Trigonal NbW3CrN5 from first principles

The starting structure is that of WN (P-6m2), with 1/5 of the W replaced by Cr and 1/5 of the W replaced by Nb in one ordered arrangement.

VASP relaxed the cell in PBE, with PBE PAW potentials (N, Cr_pv, Nb_sv, W_sv), a 520 eV cutoff, Gaussian smearing of 0.1 eV. That geometry also served for all-electron LDA (FLEUR). A copy was also relaxed with the machine-learned potential PET-OMat-S.

Computing times, on virtual CPUs of a shared server
Method | k-points | One run
PBE (VASP) | 12×12×2 | not given
LDA (FLEUR) | 12×12×2 | 15 min on 8 CPUs
PET-OMat-S | n/a | under 1 s on 1 CPU
One run is the wall time to compute the 10-atom cell from scratch, at fixed geometry with those k-points, plus any analysis of its bands, orbitals and charges, which differs between methods.

A machine-learned potential finds that this structure, once disturbed, distorts and gains at least 6 meV per atom. The density of states is a broadened average over interpolated bands, and can be 20% or more from the value at the Fermi level itself. The spins were started parallel, and another order may lie lower.

The crystal is trigonal (P3m1). Its primitive cell in fractional coordinates:
a, b, c = 2.872, 2.872, 14.144 Å; α, β, γ = 90°, 90°, 120°
N 0.6667 0.3333 0.9984
N 0.6667 0.3333 0.1981
N 0.6667 0.3333 0.4072
N 0.6667 0.3333 0.6055
N 0.6667 0.3333 0.7904
Cr 0 0 0.6998
Nb 0 0 0.8916
W 0 0 0.0975
W 0 0 0.3029
W 0 0 0.5085

At 0 K, PET-OMat-S finds it unstable, with imaginary vibration at the zone centre (down to 36i cm⁻¹).

Property | Method and value
Formation energy (eV/atom) | PBE gives −0.363, PET-OMat-S gives −0.454
Spin moment per atom (μB) | PBE gives 0.07, LDA gives 0.00
Volume per atom (Å³) | PBE gives 10.11, PET-OMat-S gives 10.21
Density of states at E_F (states/eV per atom) | PBE gives 0.59, LDA gives 0.57

It has no band gap in PBE, and the states at the Fermi level are mainly Cr d and W d.